Relaxed structures: WPt4

In WPt4, one Pt atom in 24 was replaced by Ni, Cu or Zn. All runs used one cell of 30 atoms, in which the atoms and the lattice relaxed.

WPt4 (C2/m), relaxed in r2SCAN:
{"group": "C2/m", "cell": {"a": 8.832, "b": 3.9, "c": 6.245, "beta": 134.97}, "sites": [["Pt", "4i", 0.1028, 0.5, 0.8089], ["Pt", "4i", 0.206, 0, 0.6031], ["W", "2a", 0, 0, 0]]}

WPt4 (C2/m), relaxed in PBEsol:
{"group": "C2/m", "cell": {"a": 8.783, "b": 3.886, "c": 6.21, "beta": 134.96}, "sites": [["Pt", "4i", 0.1029, 0.5, 0.8083], ["Pt", "4i", 0.2054, 0, 0.6025], ["W", "2a", 0, 0, 0]]}

Ni substituting for Pt in WPt4 (C2/m), 1 in 24, relaxed in r2SCAN:
30
Lattice="-3.115 3.1188 -5.8324 3.115 -3.1188 -5.8324 -6.2205 -6.2281 0" pbc="T T T"
Pt -5.535 -4.39 -9.76
W -3.115 -3.124 -9.724
Pt -0.629 -1.831 -9.718
W -6.214 -6.228 -7.777
Pt -3.756 -4.944 -7.771
Pt -1.283 -3.765 -7.765
Pt -4.994 -2.467 -7.752
Pt 1.305 -2.465 -7.8
Pt -2.496 -1.298 -7.78
Pt -7.488 -3.722 -7.74
Pt -4.371 -6.876 -5.832
Pt -1.786 -5.638 -5.832
Pt -5.581 -4.384 -5.832
Pt 0.663 -4.38 -5.832
W -9.317 -3.104 -5.832
W -3.128 -3.108 -5.832
Ni -6.878 -1.837 -5.832
Pt -0.63 -1.83 -5.832
Pt -4.481 -0.651 -5.832
Pt -1.834 0.629 -5.832
W -6.214 -6.228 -3.888
Pt -3.756 -4.944 -3.893
Pt -1.283 -3.765 -3.9
Pt -7.488 -3.722 -3.925
Pt -4.994 -2.467 -3.913
Pt 1.305 -2.465 -3.864
Pt -2.496 -1.298 -3.885
Pt -5.535 -4.39 -1.904
W -3.115 -3.124 -1.941
Pt -0.629 -1.831 -1.947

Ni substituting for Pt in WPt4 (C2/m), 1 in 24, relaxed in PBEsol:
30
Lattice="-3.099 3.1012 -5.8128 3.099 -3.1012 -5.8128 -6.1868 -6.1912 0" pbc="T T T"
Pt -5.51 -4.361 -9.724
W -3.098 -3.106 -9.693
Pt -0.627 -1.825 -9.688
W -6.182 -6.19 -7.752
Pt 1.291 -2.451 -7.771
Pt -2.478 -1.285 -7.755
Pt -3.734 -4.919 -7.747
Pt -7.446 -3.701 -7.716
Pt -1.27 -3.742 -7.742
Pt -4.963 -2.454 -7.727
Pt -4.346 -6.834 -5.813
Pt -1.786 -5.599 -5.813
Pt -5.551 -4.354 -5.813
Pt 0.658 -4.354 -5.813
W -9.266 -3.083 -5.813
W -3.107 -3.091 -5.813
Ni -6.839 -1.826 -5.813
Pt -0.628 -1.824 -5.813
Pt -4.445 -0.649 -5.813
Pt -1.829 0.628 -5.813
W -6.182 -6.19 -3.873
Pt -3.734 -4.919 -3.878
Pt -7.446 -3.701 -3.91
Pt -1.27 -3.742 -3.883
Pt -4.963 -2.454 -3.898
Pt 1.291 -2.451 -3.855
Pt -2.478 -1.285 -3.87
Pt -5.51 -4.361 -1.902
W -3.098 -3.106 -1.933
Pt -0.627 -1.825 -1.938

Cu substituting for Pt in WPt4 (C2/m), 1 in 24, relaxed in r2SCAN:
30
Lattice="-3.1088 3.1216 -5.8368 3.1088 -3.1216 -5.8368 -6.2267 -6.2524 0" pbc="T T T"
Pt -5.532 -4.402 -9.772
W -3.111 -3.103 -9.696
Pt -0.634 -1.837 -9.725
W -6.214 -6.251 -7.782
Pt -3.76 -4.958 -7.78
Pt -1.289 -3.771 -7.767
Pt -4.995 -2.479 -7.763
Pt 1.305 -2.468 -7.811
Pt -2.501 -1.302 -7.784
Pt -7.499 -3.747 -7.744
Pt -4.367 -6.908 -5.837
Pt -1.787 -5.653 -5.837
Pt -5.571 -4.417 -5.837
Pt 0.657 -4.386 -5.837
W -3.139 -3.116 -5.837
W 3.086 -3.142 -5.837
Cu -6.868 -1.915 -5.837
Pt -0.627 -1.83 -5.837
Pt -4.502 -0.658 -5.837
Pt -1.826 0.628 -5.837
W -6.214 -6.251 -3.891
Pt -3.76 -4.958 -3.893
Pt -1.289 -3.771 -3.907
Pt -7.499 -3.747 -3.93
Pt -4.995 -2.479 -3.911
Pt 1.305 -2.468 -3.863
Pt -2.501 -1.302 -3.89
W -3.111 -3.103 -1.977
Pt -5.532 -4.402 -1.901
Pt -0.634 -1.837 -1.949

Cu substituting for Pt in WPt4 (C2/m), 1 in 24, relaxed in PBEsol:
30
Lattice="-3.0942 3.1039 -5.8176 3.0942 -3.1039 -5.8176 -6.1915 -6.211 0" pbc="T T T"
Pt -5.508 -4.371 -9.735
W -3.094 -3.086 -9.669
Pt -0.631 -1.829 -9.695
W -6.182 -6.209 -7.758
Pt -3.738 -4.93 -7.756
Pt 1.291 -2.454 -7.781
Pt -2.482 -1.288 -7.76
Pt -7.456 -3.722 -7.72
Pt -1.275 -3.747 -7.745
Pt -4.964 -2.463 -7.737
Pt -4.342 -6.861 -5.818
Pt -1.787 -5.611 -5.818
Pt -5.541 -4.383 -5.818
Pt 0.653 -4.36 -5.818
W -3.116 -3.098 -5.818
W 3.077 -3.119 -5.818
Cu -6.829 -1.891 -5.818
Pt -0.626 -1.824 -5.818
Pt -4.462 -0.653 -5.818
Pt -1.823 0.626 -5.818
W -6.182 -6.209 -3.877
Pt -3.738 -4.93 -3.879
Pt -7.456 -3.722 -3.915
Pt -1.275 -3.747 -3.89
Pt -4.964 -2.463 -3.898
Pt 1.291 -2.454 -3.854
Pt -2.482 -1.288 -3.876
W -3.094 -3.086 -1.966
Pt -5.508 -4.371 -1.9
Pt -0.631 -1.829 -1.94

Zn substituting for Pt in WPt4 (C2/m), 1 in 24, relaxed in r2SCAN:
30
Lattice="-3.1038 3.1241 -5.8456 3.1038 -3.1241 -5.8456 -6.2371 -6.2778 0" pbc="T T T"
Pt -5.527 -4.423 -9.798
W -3.109 -3.086 -9.683
Pt -0.64 -1.842 -9.736
W -6.218 -6.276 -7.792
Pt -3.767 -4.971 -7.789
Pt -7.511 -3.778 -7.756
Pt -1.296 -3.775 -7.776
Pt -4.997 -2.493 -7.786
Pt 1.306 -2.471 -7.824
Pt -2.508 -1.302 -7.79
Pt -4.374 -6.937 -5.846
Pt -1.792 -5.663 -5.846
Pt -5.572 -4.442 -5.846
Pt 0.649 -4.399 -5.846
W 3.035 -3.17 -5.846
W -3.143 -3.127 -5.846
Zn -6.86 -1.985 -5.846
Pt -0.627 -1.829 -5.846
Pt -4.526 -0.674 -5.846
Pt -1.826 0.628 -5.846
W -6.218 -6.276 -3.899
Pt -3.767 -4.971 -3.902
Pt -7.511 -3.778 -3.935
Pt -1.296 -3.775 -3.915
Pt -4.997 -2.493 -3.905
Pt 1.306 -2.471 -3.867
Pt -2.508 -1.302 -3.902
W -3.109 -3.086 -2.008
Pt -0.64 -1.842 -1.955
Pt -5.527 -4.423 -1.893

Zn substituting for Pt in WPt4 (C2/m), 1 in 24, relaxed in PBEsol:
30
Lattice="-3.09 3.1066 -5.8258 3.09 -3.1066 -5.8258 -6.2018 -6.235 0" pbc="T T T"
Pt -5.506 -4.39 -9.758
W -3.092 -3.069 -9.655
Pt -0.637 -1.834 -9.706
W -6.187 -6.232 -7.767
Pt -3.744 -4.943 -7.765
Pt -1.282 -3.752 -7.753
Pt -4.967 -2.476 -7.757
Pt 1.291 -2.457 -7.794
Pt -2.488 -1.288 -7.766
Pt -7.468 -3.751 -7.732
Pt -4.348 -6.89 -5.826
Pt -1.791 -5.621 -5.826
Pt -5.541 -4.409 -5.826
Pt 0.645 -4.372 -5.826
W -3.119 -3.107 -5.826
W 3.029 -3.147 -5.826
Zn -6.822 -1.958 -5.826
Pt -0.626 -1.824 -5.826
Pt -4.482 -0.665 -5.826
Pt -1.822 0.626 -5.826
W -6.187 -6.232 -3.884
Pt -3.744 -4.943 -3.886
Pt -7.468 -3.751 -3.919
Pt -1.282 -3.752 -3.898
Pt -4.967 -2.476 -3.894
Pt 1.291 -2.457 -3.858
Pt -2.488 -1.288 -3.886
W -3.092 -3.069 -1.996
Pt -5.506 -4.39 -1.894
Pt -0.637 -1.834 -1.946
